Relaxed structures: WRuNi2

Films of WRuNi2 with (100) faces were cut to different thicknesses. Each has the bulk's composition, and bare surfaces. Indices refer to the conventional cell of the ordered crystal (I4/mmm). On the tetragonal axes of the simpler crystal in which Ru and W aren't told apart, (100) is of the type {110}. The in-plane lattice was held at the bulk's, and all atoms relaxed.

The (100) surface of WRuNi2 (I4/mmm), 3.6 Å film, relaxed in r2SCAN (VASP):
8
Lattice="7.5476 0 0 0 3.6444 0 0 0 14.8163" pbc="T T F"
Ru 0 1.822 6.473
Ni 1.967 0 6.6
Ni 5.58 0 6.6
W 3.774 1.822 6.78
W 0 0 8.036
Ni 1.806 1.822 8.217
Ni 5.741 1.822 8.217
Ru 3.774 0 8.343

The (100) surface of WRuNi2 (I4/mmm), 3.6 Å film, relaxed in PBEsol (VASP):
8
Lattice="7.5013 0 0 0 3.6327 0 0 0 14.8163" pbc="T T F"
Ru 0 1.816 6.507
Ni 1.934 0 6.598
Ni 5.567 0 6.598
W 3.751 1.816 6.746
W 0 0 8.071
Ni 1.817 1.816 8.218
Ni 5.685 1.816 8.218
Ru 3.751 0 8.309

The (100) surface of WRuNi2 (I4/mmm), 5.4 Å film, relaxed in r2SCAN (VASP):
12
Lattice="7.5476 0 0 0 3.6444 0 0 0 16.6327" pbc="T T F"
Ru 0 1.822 6.522
W 3.774 1.822 6.517
Ni 1.957 0 6.615
Ni 5.591 0 6.615
W 0 0 8.316
Ru 3.774 0 8.316
Ni 1.973 1.822 8.316
Ni 5.574 1.822 8.316
Ni 1.957 0 10.018
Ni 5.591 0 10.018
Ru 0 1.822 10.11
W 3.774 1.822 10.116

The (100) surface of WRuNi2 (I4/mmm), 5.4 Å film, relaxed in PBEsol (VASP):
12
Lattice="7.5013 0 0 0 3.6327 0 0 0 16.6327" pbc="T T F"
Ru 0 1.816 6.529
W 3.751 1.816 6.522
Ni 1.936 0 6.615
Ni 5.566 0 6.615
W 0 0 8.316
Ru 3.751 0 8.316
Ni 1.961 1.816 8.316
Ni 5.54 1.816 8.316
Ni 1.936 0 10.017
Ni 5.566 0 10.017
Ru 0 1.816 10.103
W 3.751 1.816 10.111

The (100) surface of WRuNi2 (I4/mmm), 7.3 Å film, relaxed in r2SCAN (VASP):
16
Lattice="7.5476 0 0 0 3.6444 0 0 0 18.449" pbc="T T F"
Ru 0 1.822 6.484
Ni 1.969 0 6.598
Ni 5.579 0 6.598
W 3.774 1.822 6.603
W 0 0 8.131
Ru 3.774 0 8.273
Ni 1.917 1.822 8.351
Ni 5.631 1.822 8.351
Ni 1.857 0 10.098
Ni 5.691 0 10.098
Ru 0 1.822 10.176
W 3.774 1.822 10.318
W 0 0 11.846
Ni 1.805 1.822 11.851
Ni 5.743 1.822 11.851
Ru 3.774 0 11.965

The (100) surface of WRuNi2 (I4/mmm), 7.3 Å film, relaxed in PBEsol (VASP):
16
Lattice="7.5013 0 0 0 3.6327 0 0 0 18.449" pbc="T T F"
Ru 0 1.816 6.497
Ni 1.947 0 6.602
Ni 5.554 0 6.602
W 3.751 1.816 6.607
W 0 0 8.148
Ru 3.751 0 8.27
Ni 1.904 1.816 8.354
Ni 5.597 1.816 8.354
Ni 1.847 0 10.095
Ni 5.655 0 10.095
Ru 0 1.816 10.179
W 3.751 1.816 10.301
W 0 0 11.842
Ni 1.804 1.816 11.847
Ni 5.698 1.816 11.847
Ru 3.751 0 11.952
